Relaxed structures: TiNbAl6

A uniaxial stress strained TiNbAl6 along [100]. Positive strain is tensile. Indices refer to the conventional cell of the ordered crystal (Cmmm). On the tetragonal axes of the simpler crystal in which Ti and Nb aren't told apart, [100] is of the type <110>. The atoms and the rest of the lattice relaxed, so that the only stress is the imposed one.

TiNbAl6 (Cmmm), relaxed in PBE:
{"group": "Cmmm", "cell": {"a": 5.44, "b": 8.644, "c": 5.44}, "sites": [["Al", "2b", 0, 0.5, 0], ["Al", "2d", 0, 0, 0.5], ["Al", "8m", 0.25, 0.25, 0.2489], ["Nb", "2c", 0, 0.5, 0.5], ["Ti", "2a", 0, 0, 0]]}

TiNbAl6 (Cmmm), -0.5% uniaxial strain along [100], relaxed in PBE:
{"group": "Cmmm", "cell": {"a": 5.413, "b": 8.652, "c": 5.442}, "sites": [["Al", "2b", 0, 0.5, 0], ["Al", "2d", 0, 0, 0.5], ["Al", "8m", 0.25, 0.25, 0.2488], ["Nb", "2c", 0, 0.5, 0.5], ["Ti", "2a", 0, 0, 0]]}

TiNbAl6 (Cmmm), -1% uniaxial strain along [100], relaxed in PBE:
{"group": "Cmmm", "cell": {"a": 5.386, "b": 8.66, "c": 5.443}, "sites": [["Al", "2b", 0, 0.5, 0], ["Al", "2d", 0, 0, 0.5], ["Al", "8m", 0.25, 0.25, 0.2488], ["Nb", "2c", 0, 0.5, 0.5], ["Ti", "2a", 0, 0, 0]]}

TiNbAl6 (Cmmm), -1.5% uniaxial strain along [100], relaxed in PBE:
{"group": "Cmmm", "cell": {"a": 5.358, "b": 8.668, "c": 5.444}, "sites": [["Al", "2b", 0, 0.5, 0], ["Al", "2d", 0, 0, 0.5], ["Al", "8m", 0.25, 0.25, 0.2488], ["Nb", "2c", 0, 0.5, 0.5], ["Ti", "2a", 0, 0, 0]]}

TiNbAl6 (Cmmm), -1.5% uniaxial strain along [100], other dimensions held, relaxed in PBE:
{"group": "Cmmm", "cell": {"a": 5.358, "b": 8.644, "c": 5.44}, "sites": [["Al", "2b", 0, 0.5, 0], ["Al", "2d", 0, 0, 0.5], ["Al", "8m", 0.25, 0.25, 0.2488], ["Nb", "2c", 0, 0.5, 0.5], ["Ti", "2a", 0, 0, 0]]}
